Relaxed structures: Sr3SiO5

In Sr3SiO5, one Sr atom in 12 (8-fold site) was replaced by K or Ba. All runs used one cell of 36 atoms, in which the atoms and the lattice relaxed.

K substituting for Sr (8-fold site) in Sr3SiO5 (I4/mcm), 1 in 12, spin-polarized, relaxed in r2SCAN:
{"group": "Amm2", "cell": {"a": 10.866, "b": 9.654, "c": 9.738}, "sites": [["K", "2a", 0, 0, 0.3241], ["O", "4c", 0.1598, 0, 0.8624], ["O", "4c", 0.1611, 0, 0.1276], ["O", "4c", 0.3383, 0, 0.3667], ["O", "4c", 0.3483, 0, 0.6315], ["O", "4d", 0, 0.2409, 0.7506], ["O", "4e", 0.5, 0.2465, 0.2482], ["O", "8f", 0.1618, 0.1363, 0.5109], ["O", "8f", 0.345, 0.1332, 0.9945], ["Si", "4c", 0.2503, 0, 0.5038], ["Si", "4c", 0.2521, 0, 0.995], ["Sr", "2a", 0, 0, 0.6795], ["Sr", "2b", 0.5, 0, 0.1808], ["Sr", "2b", 0.5, 0, 0.8171], ["Sr", "4d", 0, 0.1801, 0.0036], ["Sr", "4e", 0.5, 0.18, 0.4996], ["Sr", "8f", 0.249, 0.2458, 0.2497]]}

K substituting for Sr (8-fold site) in Sr3SiO5 (I4/mcm), 1 in 12, spin-polarized, relaxed in PBEsol:
{"group": "Amm2", "cell": {"a": 10.838, "b": 9.6, "c": 9.648}, "sites": [["K", "2a", 0, 0, 0.3244], ["O", "4c", 0.159, 0, 0.8605], ["O", "4c", 0.1603, 0, 0.1289], ["O", "4c", 0.3396, 0, 0.365], ["O", "4c", 0.3501, 0, 0.6329], ["O", "4d", 0, 0.2416, 0.7516], ["O", "4e", 0.5, 0.2463, 0.2481], ["O", "8f", 0.1619, 0.1377, 0.5113], ["O", "8f", 0.3459, 0.1344, 0.9943], ["Si", "4c", 0.251, 0, 0.504], ["Si", "4c", 0.252, 0, 0.9948], ["Sr", "2a", 0, 0, 0.6772], ["Sr", "2b", 0.5, 0, 0.1807], ["Sr", "2b", 0.5, 0, 0.8178], ["Sr", "4d", 0, 0.181, 0.0033], ["Sr", "4e", 0.5, 0.18, 0.4997], ["Sr", "8f", 0.2464, 0.2456, 0.25]]}

Ba substituting for Sr (8-fold site) in Sr3SiO5 (I4/mcm), 1 in 12, relaxed in r2SCAN:
{"group": "Amm2", "cell": {"a": 10.851, "b": 9.757, "c": 9.808}, "sites": [["Ba", "2a", 0, 0, 0.3234], ["O", "4c", 0.1591, 0, 0.1249], ["O", "4c", 0.1623, 0, 0.8618], ["O", "4c", 0.3375, 0, 0.3668], ["O", "4c", 0.3493, 0, 0.6312], ["O", "4d", 0, 0.2457, 0.7523], ["O", "4e", 0.5, 0.2479, 0.2486], ["O", "8f", 0.1622, 0.1341, 0.5113], ["O", "8f", 0.3443, 0.1325, 0.9962], ["Si", "4c", 0.2523, 0, 0.5043], ["Si", "4c", 0.2524, 0, 0.995], ["Sr", "2a", 0, 0, 0.6843], ["Sr", "2b", 0.5, 0, 0.1821], ["Sr", "2b", 0.5, 0, 0.8179], ["Sr", "4d", 0, 0.1825, 0.0018], ["Sr", "4e", 0.5, 0.1823, 0.4989], ["Sr", "8f", 0.2528, 0.2473, 0.7477]]}

Ba substituting for Sr (8-fold site) in Sr3SiO5 (I4/mcm), 1 in 12, relaxed in PBEsol:
{"group": "Amm2", "cell": {"a": 10.817, "b": 9.686, "c": 9.733}, "sites": [["Ba", "2a", 0, 0, 0.3239], ["O", "4c", 0.1579, 0, 0.1264], ["O", "4c", 0.1615, 0, 0.8603], ["O", "4c", 0.3384, 0, 0.3651], ["O", "4c", 0.3499, 0, 0.6325], ["O", "4d", 0, 0.2459, 0.7524], ["O", "4e", 0.5, 0.2481, 0.2487], ["O", "8f", 0.1613, 0.1356, 0.5112], ["O", "8f", 0.3451, 0.1339, 0.9965], ["Si", "4c", 0.2522, 0, 0.5041], ["Si", "4c", 0.2523, 0, 0.9951], ["Sr", "2a", 0, 0, 0.6838], ["Sr", "2b", 0.5, 0, 0.1818], ["Sr", "2b", 0.5, 0, 0.8184], ["Sr", "4d", 0, 0.1822, 0.0019], ["Sr", "4e", 0.5, 0.1819, 0.499], ["Sr", "8f", 0.2528, 0.2472, 0.7476]]}
